Relaxed structures: WHfSe2Te2

In WHfSe2Te2, one Te atom in 8 was replaced by As, Sb or Bi. All runs used one cell of 24 atoms, in which the atoms and the lattice relaxed.

WHfSe2Te2 (P-6m2), relaxed in PBE+D3(BJ) (VASP):
{"group": "P-6m2", "cell": {"a": 3.378, "c": 13.959}, "sites": [["Hf", "1f", "2/3", "1/3", 0.5], ["Se", "2i", "2/3", "1/3", 0.1184], ["Te", "2h", "1/3", "2/3", 0.346], ["W", "1c", "1/3", "2/3", 0]]}

As substituting for Te in WHfSe2Te2 (P-6m2), 1 in 8, relaxed in r2SCAN+D3(BJ) (VASP):
{"group": "P3m1", "cell": {"a": 6.987, "c": 13.808}, "sites": [["As", "1a", 0, 0, 0.627], ["Hf", "1c", "2/3", "1/3", 0.5046], ["Hf", "3d", 0.1633, 0.3265, 0.5055], ["Se", "1c", "2/3", "1/3", 0.1143], ["Se", "1c", "2/3", "1/3", 0.8825], ["Se", "3d", 0.1662, 0.3323, 0.8823], ["Se", "3d", 0.167, 0.334, 0.1144], ["Te", "1a", 0, 0, 0.3524], ["Te", "3d", 0.0003, 0.5001, 0.3589], ["Te", "3d", 0.0003, 0.5001, 0.6475], ["W", "1a", 0, 0, 0.9988], ["W", "3d", 0.0002, 0.5001, 0.9982]]}

As substituting for Te in WHfSe2Te2 (P-6m2), 1 in 8, relaxed in PBE+D3(BJ) (VASP):
{"group": "P3m1", "cell": {"a": 6.731, "c": 13.9}, "sites": [["As", "1a", 0, 0, 0.6439], ["Hf", "1c", "2/3", "1/3", 0.5025], ["Hf", "3d", 0.1641, 0.3283, 0.5012], ["Se", "1c", "2/3", "1/3", 0.1183], ["Se", "1c", "2/3", "1/3", 0.8804], ["Se", "3d", 0.166, 0.3321, 0.88], ["Se", "3d", 0.1668, 0.3336, 0.1186], ["Te", "1a", 0, 0, 0.3448], ["Te", "3d", 0.001, 0.5005, 0.3482], ["Te", "3d", 0.0017, 0.5009, 0.6561], ["W", "1a", 0, 0, 0.9997], ["W", "3d", 0.0005, 0.5002, 0.9993]]}

Sb substituting for Te in WHfSe2Te2 (P-6m2), 1 in 8, relaxed in r2SCAN+D3(BJ) (VASP) (doubtful: the cell's symmetry or starting geometry may have kept it from a lower structure):
{"group": "P3m1", "cell": {"a": 6.802, "c": 14.321}, "sites": [["Hf", "1c", "2/3", "1/3", 0.5004], ["Hf", "3d", 0.1652, 0.3304, 0.4971], ["Sb", "1a", 0, 0, 0.6558], ["Se", "1c", "2/3", "1/3", 0.1145], ["Se", "1c", "2/3", "1/3", 0.8864], ["Se", "3d", 0.1667, 0.3333, 0.1144], ["Se", "3d", 0.1667, 0.3335, 0.8866], ["Te", "1a", 0, 0, 0.3491], ["Te", "3d", 0.0008, 0.5004, 0.647], ["Te", "3d", 0.5002, 0.0004, 0.352], ["W", "1a", 0, 0, 0.0005], ["W", "3d", 0.5, 0.0001, 0.0005]]}

Sb substituting for Te in WHfSe2Te2 (P-6m2), 1 in 8, relaxed in PBE+D3(BJ) (VASP):
{"group": "P3m1", "cell": {"a": 6.718, "c": 14.061}, "sites": [["Hf", "1c", "2/3", "1/3", 0.5003], ["Hf", "3d", 0.1646, 0.3293, 0.4975], ["Sb", "1a", 0, 0, 0.6625], ["Se", "1c", "2/3", "1/3", 0.1184], ["Se", "1c", "2/3", "1/3", 0.8822], ["Se", "3d", 0.1667, 0.3334, 0.1184], ["Se", "3d", 0.1667, 0.3334, 0.8824], ["Te", "1a", 0, 0, 0.3424], ["Te", "3d", 0.0004, 0.5002, 0.6531], ["Te", "3d", 0.5004, 0.0008, 0.3462], ["W", "1a", 0, 0, 0.0003], ["W", "3d", 0.5001, 0.0001, 0.0004]]}

Bi substituting for Te in WHfSe2Te2 (P-6m2), 1 in 8, relaxed in r2SCAN+D3(BJ) (VASP) (doubtful: the cell's symmetry or starting geometry may have kept it from a lower structure):
{"group": "P3m1", "cell": {"a": 6.805, "c": 14.384}, "sites": [["Bi", "1a", 0, 0, 0.6624], ["Hf", "1c", "2/3", "1/3", 0.4986], ["Hf", "3d", 0.1655, 0.3311, 0.4958], ["Se", "1c", "2/3", "1/3", 0.1146], ["Se", "1c", "2/3", "1/3", 0.8875], ["Se", "3d", 0.1666, 0.3333, 0.1146], ["Se", "3d", 0.1669, 0.3338, 0.8878], ["Te", "1a", 0, 0, 0.3485], ["Te", "3d", 0, 0.5, 0.3511], ["Te", "3d", 0.5001, 0.0002, 0.6453], ["W", "1a", 0, 0, 0.0011], ["W", "3d", 0.5001, 0.0002, 0.0012]]}

Bi substituting for Te in WHfSe2Te2 (P-6m2), 1 in 8, relaxed in PBE+D3(BJ) (VASP):
{"group": "P3m1", "cell": {"a": 6.723, "c": 14.129}, "sites": [["Bi", "1a", 0, 0, 0.669], ["Hf", "1c", "2/3", "1/3", 0.4986], ["Hf", "3d", 0.1646, 0.3292, 0.496], ["Se", "1c", "2/3", "1/3", 0.1188], ["Se", "1c", "2/3", "1/3", 0.8834], ["Se", "3d", 0.1667, 0.3334, 0.1185], ["Se", "3d", 0.167, 0.334, 0.884], ["Te", "1a", 0, 0, 0.3413], ["Te", "3d", 0.5002, 0.0004, 0.651], ["Te", "3d", 0.5003, 0.0005, 0.3453], ["W", "1a", 0, 0, 0.0011], ["W", "3d", 0.5003, 0.0005, 0.0012]]}
